Monoclinic BaPbCdO2Cl2 from first principles

BaPbCdO2Cl2 was modelled from SrPbCdO2Cl2 (Cm) by replacing Sr by Ba.

How was it computed?
r2SCAN: meta-GGA DFT (our DFT code), gave the structure
HSE06: hybrid DFT (our DFT code), at the r2SCAN geometry
PBEsol: plane-wave DFT (our DFT code), relaxed for itself

Computing times, on virtual CPUs of a shared AMD EPYC server
Method | k-points | One run
r2SCAN (our DFT code) | 7×7×7 | 2.4 min on 1 CPU
PBEsol (our DFT code) | 7×7×7 | 76 s on 1 CPU
SCAN+rVV10 (VASP) | 7×7×7 | not given
mBJ (VASP) | 7×7×7 | not given
HSE06 (our DFT code) | 4×4×4 | 1.7 min on 1 CPU
DD-r2SCANH (our DFT code) | 4×4×4 | 92 s on 2 CPUs
One run is the wall time to compute the 7-atom cell from scratch, at fixed geometry with those k-points, plus any analysis of its bands, orbitals and charges, which differs between methods. One run of DD-r2SCANH (our DFT code) leaves out the run for its permittivity.

Spin-orbit coupling is left out of the properties listed below, though the crystal holds Pb.

Where are the atoms?
Monoclinic, Cm (No. 8), with a = 12.274 Å, b = 4.009 Å, c = 7.690 Å, β = 121.3°
O 2a (0.6273, 0, 0.199), 2a (0.0032, 0, 0.342)
Cl 2a (0.3833, 0, 0.593), 2a (0.2639, 0, 0.972)
Ba 2a (0.9933, 0, 0.990)
Cd 2a (0.8158, 0, 0.274)
Pb 2a (0.6159, 0, 0.482)

Ba has 3 O at 2.56 to 2.65 Å; Cd has 4 Cl at 2.88 to 2.94 and 2 O at 2.08 Å; Pb has 3 O at 2.25 to 2.35 Å.

What does the calculation predict?
Band gap (eV): r2SCAN gives 3.23, HSE06 gives 3.91, PBEsol gives 2.76
Formation energy (eV/atom): r2SCAN gives −1.938, PBEsol gives −1.736
Volume per atom (Å³): r2SCAN gives 23.10, PBEsol gives 22.37
Mean static permittivity: r2SCAN gives 12.7, PBEsol gives 14.2
Bulk modulus (GPa): PBEsol gives 38
Harmonic-mean electron mass (m_e): r2SCAN gives 0.895, PBEsol gives 0.878

In r2SCAN the gap is direct. The hybrid DD-r2SCANH in our DFT code disagrees on the band gap, giving 4.95 eV.

What is known of its stability?
At 0 K, r2SCAN finds no imaginary vibration at the zone centre.